Relaxed structures: BaAgAsTe3

In BaAgAsTe3, one Ba atom in 4 was replaced by K, Rb or La. All runs used one cell of 24 atoms, in which the atoms and the lattice relaxed.

BaAgAsTe3 (P21/m), relaxed in r2SCAN+SOC (our DFT code):
{"group": "P2_1/m", "cell": {"a": 8.842, "b": 4.445, "c": 10.048, "beta": 105.79}, "sites": [["Ag", "2e", 0.0744, 0.25, 0.0882], ["As", "2e", 0.3277, 0.75, 0.3693], ["Ba", "2e", 0.2049, 0.25, 0.7702], ["Te", "2e", 0.117, 0.25, 0.3857], ["Te", "2e", 0.2617, 0.75, 0.042], ["Te", "2e", 0.4549, 0.75, 0.6484]]}

BaAgAsTe3 (P21/m), relaxed in optB88-vdW (CP2K):
{"group": "P2_1/m", "cell": {"a": 8.647, "b": 4.531, "c": 10.168, "beta": 105.1}, "sites": [["Ag", "2e", 0.0749, 0.25, 0.0891], ["As", "2e", 0.3198, 0.75, 0.3719], ["Ba", "2e", 0.2128, 0.25, 0.7781], ["Te", "2e", 0.1042, 0.25, 0.3898], ["Te", "2e", 0.2739, 0.75, 0.0452], ["Te", "2e", 0.4526, 0.75, 0.6499]]}

K substituting for Ba in BaAgAsTe3 (P21/m), 1 in 4, relaxed in r2SCAN (our DFT code):
24
Lattice="0 -8.7683 0 9.1074 -4.3841 -0.0018 -2.7344 4.3841 9.6666" pbc="T T T"
Te 2.16 -7.639 0.428
Te 2.16 -3.322 0.428
Ag 0.454 -1.096 0.754
Ag 0.386 -5.48 0.864
Ba 6.693 -7.682 2.354
Ba 6.693 -3.278 2.354
Te 4.035 -5.48 3.35
Te 3.986 -1.096 3.378
As 1.994 -7.696 3.569
As 1.994 -3.265 3.569
Te 0.078 -1.096 3.663
Te 0.087 -5.48 3.794
Te 6.342 -7.591 5.948
Te 6.342 -3.369 5.948
As 4.617 -5.48 5.977
As 4.104 -1.096 6.112
Te 2.347 -7.749 6.272
Te 2.347 -3.211 6.272
Ba -0.301 -1.096 7.314
K -0.229 -5.48 7.386
Ag 5.927 -7.665 8.819
Ag 5.927 -3.295 8.819
Te 4.164 -5.48 9.322
Te 4.167 -1.096 9.281

K substituting for Ba in BaAgAsTe3 (P21/m), 1 in 4, relaxed in PBEsol (our DFT code):
24
Lattice="0 -8.5938 0 8.8673 -4.2969 0.0253 -2.6336 4.2969 9.48" pbc="T T T"
Te 2.147 -7.494 0.472
Te 2.147 -3.248 0.472
Ag 0.423 -1.074 0.819
Ag 0.366 -5.371 0.876
Ba 6.527 -7.526 2.285
Ba 6.527 -3.216 2.285
Te 3.92 -5.371 3.282
Te 3.915 -1.074 3.29
As 1.959 -7.521 3.496
As 1.959 -3.221 3.496
Te 0.03 -5.371 3.703
Te 0.031 -1.074 3.652
Te 6.186 -7.484 5.828
Te 6.186 -3.258 5.828
As 4.35 -5.371 5.971
As 4.16 -1.074 6.021
Te 2.308 -7.552 6.213
Te 2.308 -3.19 6.213
K -0.245 -5.371 7.242
Ba -0.292 -1.074 7.205
Ag 5.858 -7.517 8.649
Ag 5.858 -3.225 8.649
Te 4.084 -5.371 9.054
Te 4.091 -1.074 9.062

K substituting for Ba in BaAgAsTe3 (P21/m), 1 in 4, relaxed in r2SCAN+SOC (our DFT code):
24
Lattice="0 -8.7864 0 9.0996 -4.3932 0.0043 -2.7255 4.3932 9.6625" pbc="T T T"
Te 2.159 -7.657 0.43
Te 2.159 -3.326 0.43
Ag 0.449 -1.098 0.755
Ag 0.388 -5.491 0.864
Ba 6.694 -7.698 2.356
Ba 6.694 -3.285 2.356
Te 4.037 -5.491 3.347
Te 3.988 -1.098 3.376
As 1.994 -7.712 3.569
As 1.994 -3.271 3.569
Te 0.079 -1.098 3.663
Te 0.087 -5.491 3.793
Te 6.345 -7.606 5.951
As 4.625 -5.491 5.973
Te 6.345 -3.377 5.951
As 4.095 -1.098 6.114
Te 2.346 -7.766 6.276
Te 2.346 -3.217 6.276
Ba -0.299 -1.098 7.318
K -0.225 -5.491 7.388
Ag 5.928 -7.682 8.818
Ag 5.928 -3.301 8.818
Te 4.166 -5.491 9.327
Te 4.166 -1.098 9.286

K substituting for Ba in BaAgAsTe3 (P21/m), 1 in 4, relaxed in HSE06 (our DFT code):
24
Lattice="0 -8.7431 0 9.099 -4.3715 -0.0169 -2.7478 4.3715 9.6703" pbc="T T T"
Te 2.139 -7.605 0.428
Te 2.139 -3.323 0.428
Ag 0.451 -1.093 0.782
Ag 0.371 -5.464 0.908
Ba 6.672 -7.654 2.341
Ba 6.672 -3.275 2.341
Te 4.006 -5.464 3.353
Te 3.955 -1.093 3.378
As 1.967 -7.673 3.578
As 1.967 -3.256 3.578
Te 0.082 -1.093 3.685
Te 0.097 -5.464 3.837
Te 6.332 -7.552 5.906
As 4.635 -5.464 5.944
Te 6.332 -3.377 5.906
As 4.092 -1.093 6.075
Te 2.357 -7.745 6.246
Te 2.357 -3.184 6.246
Ba -0.305 -1.093 7.311
K -0.199 -5.464 7.42
Ag 5.898 -7.643 8.768
Ag 5.898 -3.286 8.768
Te 4.149 -5.464 9.335
Te 4.151 -1.093 9.281

Rb substituting for Ba in BaAgAsTe3 (P21/m), 1 in 4, relaxed in r2SCAN (our DFT code):
24
Lattice="0 -8.8104 0 9.1059 -4.4052 -0.0416 -2.7779 4.4052 9.7194" pbc="T T T"
Te 2.122 -7.658 0.455
Te 2.122 -3.355 0.455
Ag 0.435 -1.101 0.754
Ag 0.347 -5.506 0.865
Ba 6.682 -7.717 2.333
Ba 6.682 -3.296 2.333
Te 4.02 -5.506 3.346
Te 3.973 -1.101 3.371
As 1.978 -7.738 3.564
As 1.978 -3.275 3.564
Te 0.067 -1.101 3.674
Te 0.081 -5.506 3.785
Te 6.331 -7.602 5.955
As 4.61 -5.506 5.969
Te 6.331 -3.411 5.955
As 4.085 -1.101 6.106
Te 2.345 -7.815 6.273
Te 2.345 -3.198 6.273
Rb -0.198 -5.506 7.431
Ba -0.308 -1.101 7.374
Ag 5.855 -7.695 8.828
Ag 5.855 -3.318 8.828
Te 4.088 -5.506 9.348
Te 4.112 -1.101 9.297

Rb substituting for Ba in BaAgAsTe3 (P21/m), 1 in 4, relaxed in PBEsol (our DFT code):
24
Lattice="0 -8.6251 0 8.8951 -4.3125 -0.0044 -2.6748 4.3125 9.5154" pbc="T T T"
Te 2.118 -7.505 0.487
Te 2.118 -3.276 0.487
Ag 0.409 -1.078 0.819
Ag 0.334 -5.391 0.877
Ba 6.539 -7.55 2.274
Ba 6.539 -3.231 2.274
Te 3.918 -5.391 3.281
Te 3.918 -1.078 3.28
As 1.957 -7.555 3.493
As 1.957 -3.227 3.493
Te 0.035 -5.391 3.697
Te 0.03 -1.078 3.655
Te 6.188 -7.479 5.83
Te 6.188 -3.302 5.83
As 4.354 -5.391 5.966
As 4.162 -1.078 6.012
Te 2.321 -7.617 6.211
Te 2.321 -3.165 6.211
Ba -0.304 -1.078 7.24
Rb -0.22 -5.391 7.267
Ag 5.822 -7.538 8.655
Ag 5.822 -3.243 8.655
Te 4.045 -5.391 9.071
Te 4.072 -1.078 9.068

Rb substituting for Ba in BaAgAsTe3 (P21/m), 1 in 4, relaxed in r2SCAN+SOC (our DFT code):
24
Lattice="0 -8.8272 0 9.1011 -4.4136 -0.0332 -2.7675 4.4136 9.7138" pbc="T T T"
Te 2.12 -7.676 0.456
Te 2.12 -3.358 0.456
Ag 0.428 -1.103 0.755
Ag 0.347 -5.517 0.865
Ba 6.683 -7.732 2.338
Ba 6.683 -3.302 2.338
Te 4.025 -5.517 3.343
Te 3.978 -1.103 3.369
As 1.98 -7.754 3.564
As 1.98 -3.28 3.564
Te 0.07 -1.103 3.675
Te 0.083 -5.517 3.782
Te 6.338 -7.615 5.958
As 4.621 -5.517 5.966
Te 6.338 -3.419 5.958
As 4.082 -1.103 6.107
Te 2.347 -7.831 6.277
Te 2.347 -3.203 6.277
Rb -0.193 -5.517 7.429
Ba -0.303 -1.103 7.378
Ag 5.859 -7.71 8.828
Ag 5.859 -3.324 8.828
Te 4.115 -1.103 9.302
Te 4.093 -5.517 9.354

Rb substituting for Ba in BaAgAsTe3 (P21/m), 1 in 4, relaxed in HSE06 (our DFT code):
24
Lattice="0 -8.7786 0 9.0979 -4.3893 -0.0547 -2.7895 4.3893 9.722" pbc="T T T"
Te 2.101 -7.618 0.453
Te 2.101 -3.355 0.453
Ag 0.431 -1.097 0.783
Ag 0.329 -5.487 0.91
Ba 6.659 -7.683 2.322
Ba 6.659 -3.291 2.322
Te 3.991 -5.487 3.351
Te 3.944 -1.097 3.369
As 1.952 -7.707 3.573
As 1.952 -3.266 3.573
Te 0.072 -1.097 3.697
Te 0.093 -5.487 3.828
Te 6.322 -7.561 5.914
As 4.623 -5.487 5.94
Te 6.322 -3.412 5.914
As 4.084 -1.097 6.065
Te 2.356 -7.801 6.246
Te 2.356 -3.172 6.246
Ba -0.312 -1.097 7.367
Rb -0.159 -5.487 7.465
Ag 5.827 -7.667 8.779
Ag 5.827 -3.306 8.779
Te 4.097 -1.097 9.298
Te 4.073 -5.487 9.36

Rb substituting for Ba in BaAgAsTe3 (P21/m), 1 in 4, relaxed in optB88-vdW (CP2K):
24
Lattice="0 -8.9372 0 8.9419 -4.4686 0.027 -2.6543 4.4686 9.8055" pbc="T T T"
Te 2.193 -7.779 0.482
Te 2.193 -3.393 0.482
Ag 0.428 -1.117 0.798
Ag 0.355 -5.586 0.882
Ba 6.552 -7.83 2.339
Ba 6.552 -3.342 2.339
Te 3.999 -5.586 3.391
Te 3.971 -1.117 3.407
As 1.915 -7.841 3.648
As 1.915 -3.331 3.648
Te -0.015 -1.117 3.782
Te -0.011 -5.586 3.865
Te 6.34 -7.75 6.029
Te 6.34 -3.422 6.029
As 4.557 -5.586 6.076
As 4.174 -1.117 6.181
Te 2.328 -7.905 6.394
Te 2.328 -3.267 6.394
Rb -0.141 -5.586 7.54
Ba -0.245 -1.117 7.502
Ag 5.845 -7.808 8.97
Ag 5.845 -3.363 8.97
Te 4.005 -5.586 9.429
Te 4.027 -1.117 9.413

La substituting for Ba in BaAgAsTe3 (P21/m), 1 in 4, relaxed in r2SCAN (our DFT code):
24
Lattice="0 -9.1278 0 8.6761 -4.5639 0.0405 -2.5616 4.5639 9.5355" pbc="T T T"
Te 2.244 -8.08 0.266
Te 2.244 -3.33 0.266
Ag 0.538 -5.705 0.773
Ag 0.442 -1.141 0.871
Ba 6.259 -7.993 2.253
Ba 6.259 -3.417 2.253
Te 3.829 -5.705 3.338
Te 3.827 -1.141 3.384
As 1.756 -7.919 3.631
As 1.756 -3.491 3.631
Te -0.007 -5.705 3.669
Te 0.008 -1.141 3.757
Te 6.216 -8.16 5.914
Te 6.216 -3.249 5.914
As 4.477 -1.141 5.939
As 4.085 -5.705 5.972
Te 2.172 -7.754 6.263
Te 2.172 -3.656 6.263
La -0.313 -5.705 7.33
Ba -0.113 -1.141 7.31
Ag 5.672 -8.002 8.749
Ag 5.672 -3.407 8.749
Te 4.014 -5.705 9.177
Te 3.948 -1.141 9.24

La substituting for Ba in BaAgAsTe3 (P21/m), 1 in 4, relaxed in PBEsol (our DFT code):
24
Lattice="0 -8.9265 0 8.4137 -4.4633 0.0812 -2.4384 4.4633 9.3348" pbc="T T T"
Te 2.227 -7.885 0.345
Te 2.227 -3.273 0.345
Ag 0.528 -5.579 0.833
Ag 0.443 -1.116 0.874
Ba 6.098 -7.825 2.2
Ba 6.098 -3.333 2.2
Te 3.719 -5.579 3.264
Te 3.684 -1.116 3.313
As 1.793 -7.781 3.52
As 1.793 -3.377 3.52
Te -0.059 -5.579 3.659
Te -0.073 -1.116 3.659
Te 6.021 -7.949 5.777
Te 6.021 -3.209 5.777
As 4.135 -5.579 5.933
As 4.186 -1.116 5.963
Te 2.139 -7.634 6.194
Te 2.139 -3.524 6.194
Ba -0.172 -1.116 7.136
La -0.286 -5.579 7.188
Ag 5.61 -7.828 8.579
Ag 5.61 -3.33 8.579
Te 3.949 -5.579 8.947
Te 3.874 -1.116 8.992

La substituting for Ba in BaAgAsTe3 (P21/m), 1 in 4, relaxed in r2SCAN+SOC (our DFT code):
24
Lattice="0 -9.1304 0 8.6801 -4.5652 0.0397 -2.5637 4.5652 9.5462" pbc="T T T"
Te 2.244 -8.083 0.264
Te 2.244 -3.33 0.264
Ag 0.534 -5.706 0.769
Ag 0.439 -1.141 0.863
Ba 6.269 -7.995 2.258
Ba 6.269 -3.418 2.258
Te 3.84 -5.706 3.339
Te 3.84 -1.141 3.389
As 1.752 -7.924 3.63
As 1.752 -3.489 3.63
Te -0.003 -5.706 3.668
Te 0.016 -1.141 3.754
Te 6.216 -8.157 5.931
Te 6.216 -3.256 5.931
As 4.485 -1.141 5.943
As 4.081 -5.706 5.974
Te 2.17 -7.756 6.264
Te 2.17 -3.657 6.264
La -0.317 -5.706 7.34
Ba -0.106 -1.141 7.326
Ag 5.669 -8.005 8.765
Ag 5.669 -3.408 8.765
Te 4.008 -5.706 9.191
Te 3.94 -1.141 9.254

La substituting for Ba in BaAgAsTe3 (P21/m), 1 in 4, relaxed in HSE06 (our DFT code):
24
Lattice="0 -9.1573 0 8.5906 -4.5787 0.0088 -2.5711 4.5787 9.5369" pbc="T T T"
Te 2.196 -8.111 0.275
Te 2.196 -3.335 0.275
Ag 0.522 -5.723 0.785
Ag 0.428 -1.145 0.908
Ba 6.166 -8.024 2.222
Ba 6.166 -3.422 2.222
Te 3.78 -5.723 3.307
Te 3.795 -1.145 3.371
As 1.669 -7.949 3.613
As 1.669 -3.498 3.613
Te -0.017 -5.723 3.685
Te 0.023 -1.145 3.825
Te 6.187 -8.214 5.877
As 3.999 -5.723 5.908
Te 6.187 -3.233 5.877
As 4.475 -1.145 5.89
Te 2.159 -7.749 6.216
Te 2.159 -3.697 6.216
La -0.309 -5.723 7.344
Ba -0.022 -1.145 7.389
Ag 5.53 -8.024 8.674
Ag 5.53 -3.423 8.674
Te 3.897 -5.723 9.153
Te 3.847 -1.145 9.229
